LaAuCu2 (Amm2)

The starting structure is a calculated one from the Alexandria database (agm005601297).

We optimised the atoms and lattice with plane-wave r2SCAN in VASP, keeping the symmetry. We then ran HLE17 (VASP) on the result. For comparison we relaxed it with PBEsol (GPAW) and the machine-learned potential SevenNet-l3i5.

Computing times, on virtual CPUs of a shared Intel Xeon server
Method | k-points | One run
r2SCAN (VASP) | 5×10×10 | not given
r2SCAN (GPAW) | 5×10×10 | 60 min on 8 CPUs
PBEsol (GPAW) | 5×10×10 | 4.1 min on 8 CPUs
r2SCAN+D4 (VASP) | 5×10×10 | not given
HLE17 (VASP) | 5×10×10 | not given
SevenNet-l3i5 | n/a | under 1 s on 1 CPU
One run is the wall time to compute the 8-atom cell from scratch, at fixed geometry with those k-points, plus any analysis of its bands, orbitals and charges, which differs between methods.

HLE17 is the meta-GGA TPSS with its exchange raised by a quarter and its correlation halved, for band gaps. The density of states is a broadened average over interpolated bands, and can be 20% or more from the value at the Fermi level itself.

The crystal is orthorhombic (Amm2). Its primitive cell in POSCAR format:
LaAuCu2
1.0
7.188 0 0
0 2.1255 4.9878
0 -2.1255 4.9878
Cu La Au
4 2 2
Direct
0 0.2796 0.2796
0.5 0.8506 0.8506
0.1813 0.7169 0.7169
0.8187 0.7169 0.7169
0 0.9973 0.9973
0.5 0.1481 0.1481
0.3007 0.4399 0.4399
0.6993 0.4399 0.4399

Property | r2SCAN | PBEsol | SevenNet-l3i5 | HLE17
Formation energy (eV/atom) | −0.411 | −0.375 | −0.392 | n/a
Volume per atom (Å³) | 19.05 | 18.59 | 19.39 | n/a
Bulk modulus (GPa) | n/a | n/a | 84 | n/a
Density of states at E_F (states/eV per atom) | 0.47 | 0.49 | n/a | 0.74

It has no band gap in r2SCAN.

At 0 K, SevenNet-l3i5 finds no imaginary vibration in a supercell of 64 atoms.